Crystal record: CaAuO2 (C2/m)

The starting structure is a calculated one from the Alexandria database (agm002169256).

We optimised the atoms and lattice with plane-wave PBEsol in our DFT code, keeping the symmetry. We then ran the hybrid HSE06 (Quantum ESPRESSO) on the result. For comparison we relaxed it with the machine-learned potential MACE-MPA-0 and r2SCAN (our DFT code).

Computing times, on virtual CPUs of a shared AMD EPYC server
Method | k-points | One run
PBEsol (our DFT code) | 5×5×7 | 22 s on 1 CPU
r2SCAN (our DFT code) | 5×5×7 | 20 s on 1 CPU
HSEsol (VASP) | 3×3×4 | not given
HSE06 (Quantum ESPRESSO) | 3×3×4 | not given
RPA@r2SCAN (VASP) | n/a | not given
MACE-MPA-0 | n/a | under 1 s on 1 CPU
One run is the wall time to compute the 8-atom cell from scratch, at fixed geometry with those k-points, plus any analysis of its bands, orbitals and charges, which differs between methods. The RPA's time for a cell covers about twenty starts of its program, on the primitive cell and several k-meshes, which count as one run.

The HSE06 k-mesh misses a band edge, which was reached by a step of 0.47 eV along the PBEsol bands.

{"space_group": "C2/m (No. 12)", "abc_angstrom": [6.804, 9.489, 3.421], "angles": [90, 90.15, 90], "sites": [["O", "4h", 0, 0.2141, 0.5], ["O", "4i", 0.2505, 0, 0.1826], ["Ca", "4e", 0.25, 0.25, 0], ["Au", "2c", 0, 0, 0.5], ["Au", "2d", 0, 0.5, 0.5]]}

Ca has 6 O at 2.43 to 2.45 Å.

Band gap (eV): PBEsol gives 1.28, HSE06 gives 2.19, r2SCAN gives 1.59
Formation energy (eV/atom): PBEsol gives −1.604, MACE-MPA-0 gives −1.649, r2SCAN gives −1.711
Volume per atom (Å³): PBEsol gives 13.81, MACE-MPA-0 gives 14.54, r2SCAN gives 14.05
Mean static permittivity: PBEsol gives 18.0, r2SCAN gives 16.1
Bulk modulus (GPa): PBEsol gives 103, MACE-MPA-0 gives 76, r2SCAN gives 105
Harmonic-mean electron mass (m_e): PBEsol gives 0.352, r2SCAN gives 0.401

In PBEsol the gap is indirect; the valence edge is mainly Au d, O p and Au s; the conduction edge is mainly O p and Au d. Local-orbital vdW-DF2 in the program SIESTA disagrees on the band gap, giving 0.70 eV.

At 0 K, PBEsol finds no imaginary vibration at the zone centre. The RPA's numerical error is about 5 meV per atom in a crystal with a clear gap and 15 in one without, or at times three times that, so it doesn't resolve smaller differences. In RPA@r2SCAN (VASP), at the PBEsol geometry and so with some strain energy, this crystal's formation energy from the elements is −1.661 eV/atom.